Orthorhombic Ca2MnVO5 from first principles

The starting structure is that of Ca2MnAlO5 (Ima2), with Al replaced by V.

Method
VASP relaxed the atoms and the lattice in PBE+U, with PBE PAW potentials (O, Ca_pv, V_pv, Mn_pv), a 520 eV cutoff, Gaussian smearing of 0.05 eV, U = 3.25 eV on V d, U = 3.9 eV on Mn d and 4×4×4 k-points along the computed cell's own vectors. r2SCAN was run once at that geometry, with no U, from the same starting spins. The spins are collinear and spin–orbit coupling is left out, so no moment has an orbital part. An atom's moment is the part within a sphere round it, so the atoms' moments needn't add up to the cell's. In a test, such moments on V to Ni lay typically 0.2 to 0.4 μB from measured ordered moments. In a test, a search of spin orders like the one below ended with antiparallel spins for three in four known antiferromagnets, and with parallel ones for seven in eight ferromagnets.

Computing times, on virtual CPUs of a shared Intel Xeon server
Method | k-points | Work | Runs | Total CPU time
PBE+U (VASP) | 4×4×4 | 1 cell of 18 atoms, relaxed | 5 | 1.8 h
r2SCAN (VASP) | 4×4×4 | 1 cell of 18 atoms, fixed geometry | 1 | 50 min
A total includes any relaxation, mostly from another method's geometry, and further runs for band edges, spin states, other properties or references, whose cells and meshes can differ.

In a metal, r2SCAN tends to overstate moments. The PBE+U formation energy is against the pure elements, each relaxed by the same method but with no U on V or Mn. It includes the fitted corrections of Wang et al. (2021) that the Materials Project uses: −0.687 eV for each O, −1.700 eV for each V and −1.668 eV for each Mn. In a test on known compounds, such values lay typically 0.05 eV per atom from measured enthalpies, and over 0.18 in one case of ten. It doesn't show whether the crystal is stable against other compounds.

Results
Property | Method and value
Net spin moment of the 18-atom cell | PBE+U gives 12.00 μB, r2SCAN gives 12.00 μB
Formation energy | PBE+U gives −2.739 eV/atom
Volume | PBE+U gives 13.12 Å³ per atom

In PBE+U the state given has parallel spins, and no gap or one of under 0.1 eV. Its spins started with sizes of 3 μB on V and 5 μB on Mn. The crystal was first relaxed from a start with parallel spins, and two other patterns of signs were then tried at that geometry. The first state is the one given. The nearest other had antiparallel spins that don't cancel, with a net moment of 5.12 μB for this cell, and lay 5 meV per atom of Mn or V above it. So small a difference leaves the true order open. The relaxation kept the symmetry of the atoms and their starting spins. Any distortions of under 0.02 Å were then averaged out.

Structure
The crystal is orthorhombic (Ima2). Its 18-atom cell in fractional coordinates:
a, b, c = 5.462, 5.654, 8.598 Å; α, β, γ = 70.8°, 71.48°, 90°
O 0.145 0.3736 0.5
O 0.645 0.6264 0.5
O 0.3056 0.9344 0.2911
O 0.5968 0.0656 0.7089
O 0.8056 0.2745 0.2911
O 0.0968 0.7255 0.7089
O 0.2642 0.2693 0.9696
O 0.2338 0.7307 0.0304
O 0.7338 0.7388 0.0304
O 0.7642 0.2612 0.9696
Ca 0.9065 0.9201 0.2121
Ca 0.6186 0.6322 0.7879
Ca 0.1186 0.0799 0.7879
Ca 0.4065 0.3678 0.2121
V 0.7919 0.3105 0.5
V 0.2919 0.6895 0.5
Mn 0.4976 0 0
Mn 0.9976 0.5 0

Spin moments in μB, in the same order of atoms:
PBE+U: −0.03 −0.03 0.00 0.00 0.00 0.00 −0.02 −0.02 −0.02 −0.02 0.01 0.01 0.01 0.01 1.72 1.72 4.10 4.10
r2SCAN: −0.02 −0.02 0.02 0.02 0.02 0.02 0.03 0.03 0.03 0.03 0.01 0.01 0.01 0.01 1.66 1.66 3.96 3.96